Crystal record: Cu2ZrSb2 (P-3m1)

This crystal was derived from Cu2ZrP2 (P-3m1) by replacing P by Sb.

VASP relaxed the cell in PBEsol, with PBE PAW potentials (Cu, Zr_sv, Sb), a 520 eV cutoff, Gaussian smearing of 0.1 eV. A copy was also relaxed with the machine-learned potential PET-OMAD-S.

Computing times, on virtual CPUs of a shared server
Method | k-points | One run
PBEsol (VASP) | 11×11×6 | 2.5 min on 1 CPU
PET-OMAD-S | n/a | under 1 s on 1 CPU
One run is the wall time to compute the 5-atom cell from scratch, at fixed geometry with those k-points, plus any analysis of its bands, orbitals and charges, which differs between methods.

A machine-learned potential finds that this structure, once disturbed, distorts and gains at least 49 meV per atom. The density of states is a broadened average over interpolated bands, and can be 20% or more from the value at the Fermi level itself.

The crystal is trigonal (P-3m1). Its primitive cell in extended XYZ format, in Å:
5
Lattice="0 2.1474 -3.7195 0 2.1474 3.7195 6.2593 0 0" pbc="T T T"
Sb 4.46 2.147 -1.24
Sb 1.799 2.147 1.24
Cu 1.552 2.147 -1.24
Cu 4.707 2.147 1.24
Zr 0 0 0

Property | PBEsol | PET-OMAD-S
Formation energy (eV/atom) | −0.242 | −0.241
Volume per atom (Å³) | 20.00 | 20.19
Bulk modulus (GPa) | n/a | 68
Density of states at E_F (states/eV per atom) | 0.38 | n/a

It has no band gap in PBEsol, and the states at the Fermi level are mainly Zr d, Cu d and Sb p.

At 0 K, PET-OMAD-S finds it unstable, with imaginary vibration at the zone centre (down to 77i cm⁻¹).